Computed properties of Ba2Pb2Hf3ZrO12 (P-4m2)

This crystal was derived from BaSrHf2O6 (F-43m; itself made from BaSrZrSnO6 by substitution) by replacing Sr by Pb, then replacing 25% of the Hf by Zr in an ordered pattern.

Our DFT code relaxed the cell in HSE06, with our DFT code's soft PAW datasets, plane waves to 420 eV, Gaussian smearing of 0.02 eV. A copy was also relaxed with r2SCAN (our DFT code).

Computing times, on virtual CPUs of a shared AMD EPYC server
Method | k-points | One run
HSE06 (our DFT code) | 4×4×3 | 80 s on 4 CPUs
r2SCAN (our DFT code) | 4×4×3 | 81 s on 1 CPU
SCAN (VASP) | 4×4×3 | not given
MS1 (VASP) | 4×4×3 | not given
DSH (our DFT code) | 2×2×2 | 98 s on 1 CPU
G0W0@HSE06 (VASP) | 2×2×2 | not given
evGW@r2SCAN (VASP) | 2×2×2 | not given
One run is the wall time to compute the 20-atom cell from scratch, at fixed geometry with those k-points, plus any analysis of its bands, orbitals and charges, which differs between methods. One run of DSH (our DFT code) leaves out the run for its permittivity.

A machine-learned potential finds that this structure, once disturbed, distorts and gains at least 13 meV per atom. Spin-orbit coupling is left out of the properties listed below, though the crystal holds Pb.

The crystal is tetragonal (P-4m2). Its primitive cell in extended XYZ format, in Å:
20
Lattice="-4.158 -4.158 0 -4.158 4.158 0 0 0 -8.3158" pbc="T T T"
O -2.083 0 -4.158
O -6.237 0 0
O -6.233 0 -4.158
O -2.079 0 0
O 0 0 -6.242
O -4.158 0 -2.078
O 0 0 -2.074
O -4.158 0 -6.238
O -4.158 -2.075 -4.158
O -4.158 2.079 0
O -4.158 2.075 -4.158
O -4.158 -2.079 0
Pb -2.079 -2.079 -2.074
Pb -2.079 2.079 -6.242
Ba -2.079 -2.079 -6.236
Ba -2.079 2.079 -2.079
Zr 0 0 -4.158
Hf -4.158 0 0
Hf 0 0 0
Hf -4.158 0 -4.158

Property | Method and value
Band gap (eV) | HSE06 gives 4.36, r2SCAN gives 3.53
Formation energy (eV/atom) | HSE06 gives −2.982, r2SCAN gives −3.174
Volume per atom (Å³) | HSE06 gives 14.38, r2SCAN gives 14.42
Harmonic-mean electron mass (m_e) | HSE06 gives 0.367, r2SCAN gives 0.385

In HSE06 the gap is indirect. evGW@r2SCAN tends to overestimate gaps. The self-consistent evGW@r2SCAN in the program VASP gives a band gap of 3.86 eV.

At 0 K, PBEsol in our DFT code finds it unstable, with imaginary vibration at the zone centre (down to 139i cm⁻¹).